Relaxed structures: Al5P3As2

In Al5P3As2, every P atom was replaced by N or Sb. Each began in the structure of Al5P3As2, and the atoms and the lattice relaxed within its symmetry.

Al5P3As2 (Cm), relaxed in BEEF-vdW (VASP):
{"group": "Cm", "cell": {"a": 13.122, "b": 3.958, "c": 9.698, "beta": 119.49}, "sites": [["Al", "2a", 0.0008, 0, 0.9921], ["Al", "2a", 0.1004, 0.5, 0.4067], ["Al", "2a", 0.1937, 0, 0.7921], ["Al", "2a", 0.3074, 0.5, 0.2095], ["Al", "2a", 0.3977, 0, 0.5994], ["As", "2a", 0.1022, 0.5, 0.1522], ["As", "2a", 0.2989, 0.5, 0.9488], ["P", "2a", 0.1995, 0, 0.5498], ["P", "2a", 0.403, 0, 0.3562], ["P", "2a", 0.4964, 0.5, 0.7433]]}

Al5P3As2 (Cm), relaxed in LDA (CP2K):
{"group": "Cm", "cell": {"a": 12.914, "b": 3.895, "c": 9.543, "beta": 119.49}, "sites": [["Al", "2a", 0.1021, 0.5, 0.4006], ["Al", "2a", 0.1934, 0, 0.7915], ["Al", "2a", 0.3055, 0.5, 0.2068], ["Al", "2a", 0.3996, 0, 0.5942], ["Al", "2a", 0.4992, 0.5, 0.0071], ["As", "2a", 0.2009, 0, 0.051], ["As", "2a", 0.3981, 0, 0.8481], ["P", "2a", 0.0033, 0, 0.2562], ["P", "2a", 0.0973, 0.5, 0.6444], ["P", "2a", 0.3005, 0.5, 0.4502]]}

Al5N3As2 (Cm), relaxed in HSE06 (our DFT code):
{"group": "Cm", "cell": {"a": 11.263, "b": 3.45, "c": 8.551, "beta": 120.49}, "sites": [["Al", "2a", 0.1148, 0.5, 0.4088], ["Al", "2a", 0.1512, 0, 0.7346], ["Al", "2a", 0.3392, 0.5, 0.2504], ["Al", "2a", 0.3927, 0, 0.5619], ["Al", "2a", 0.4983, 0.5, 0.0548], ["As", "2a", 0.2071, 0, 0.0513], ["As", "2a", 0.3899, 0, 0.8389], ["N", "2a", 0.0255, 0, 0.2926], ["N", "2a", 0.0764, 0.5, 0.6065], ["N", "2a", 0.305, 0.5, 0.4503]]}

Al5Sb3As2 (Cm), relaxed in BEEF-vdW (VASP):
{"group": "Cm", "cell": {"a": 14.157, "b": 4.278, "c": 10.483, "beta": 119.49}, "sites": [["Al", "2a", 0.0021, 0, 0.9858], ["Al", "2a", 0.0951, 0.5, 0.3991], ["Al", "2a", 0.2146, 0, 0.8181], ["Al", "2a", 0.2874, 0.5, 0.1843], ["Al", "2a", 0.4003, 0, 0.6135], ["As", "2a", 0.1976, 0, 0.0461], ["As", "2a", 0.4049, 0, 0.855], ["Sb", "2a", 0.1056, 0.5, 0.6618], ["Sb", "2a", 0.2992, 0.5, 0.4494], ["Sb", "2a", 0.4931, 0.5, 0.237]]}

Al5Sb3As2 (Cm), relaxed in LDA (CP2K):
{"group": "Cm", "cell": {"a": 13.843, "b": 4.185, "c": 10.244, "beta": 119.54}, "sites": [["Al", "2a", 0.0998, 0.5, 0.387], ["Al", "2a", 0.2122, 0, 0.8153], ["Al", "2a", 0.2858, 0.5, 0.1823], ["Al", "2a", 0.4048, 0, 0.6009], ["Al", "2a", 0.498, 0.5, 0.0141], ["As", "2a", 0.0952, 0.5, 0.145], ["As", "2a", 0.3023, 0.5, 0.9535], ["Sb", "2a", 0.0067, 0, 0.7629], ["Sb", "2a", 0.2008, 0, 0.5507], ["Sb", "2a", 0.3946, 0, 0.3383]]}
